Relaxed structures: Fe3Al2

Biaxial strain was applied to Fe3Al2 in the (010) plane. Positive strain is tensile. The atoms and the rest of the lattice relaxed, so that the only stress is the imposed one.

Fe3Al2 (Fdd2), -0.8% biaxial strain in the (010) plane, spin-polarized, relaxed in PBEsol (VASP):
{"group": "Fdd2", "cell": {"a": 8.488, "b": 12.324, "c": 4.568}, "sites": [["Al", "16b", 0.0282, 0.3023, 0.5645], ["Fe", "8a", 0, 0, 0.9983], ["Fe", "16b", 0.0337, 0.4009, 0.0455]]}

Fe3Al2 (Fdd2), -1.6% biaxial strain in the (010) plane, spin-polarized, relaxed in PBEsol (VASP):
{"group": "Fdd2", "cell": {"a": 8.42, "b": 12.394, "c": 4.531}, "sites": [["Al", "16b", 0.026, 0.3024, 0.5634], ["Fe", "8a", 0, 0, 0.0016], ["Fe", "16b", 0.0312, 0.4009, 0.045]]}

Fe3Al2 (Fdd2), -2.4% biaxial strain in the (010) plane, spin-polarized, relaxed in PBEsol (VASP):
{"group": "Fdd2", "cell": {"a": 8.351, "b": 12.469, "c": 4.494}, "sites": [["Al", "16b", 0.0236, 0.3025, 0.5619], ["Fe", "8a", 0, 0, 0.005], ["Fe", "16b", 0.0284, 0.4008, 0.0448]]}

Fe3Al2 (Fdd2), -2.4% biaxial strain in the (010) plane, other dimensions held, spin-polarized, relaxed in PBEsol (VASP):
{"group": "Fdd2", "cell": {"a": 8.351, "b": 12.255, "c": 4.494}, "sites": [["Al", "16b", 0.0254, 0.3023, 0.563], ["Fe", "8a", 0, 0, 0.0031], ["Fe", "16b", 0.0307, 0.4009, 0.0446]]}
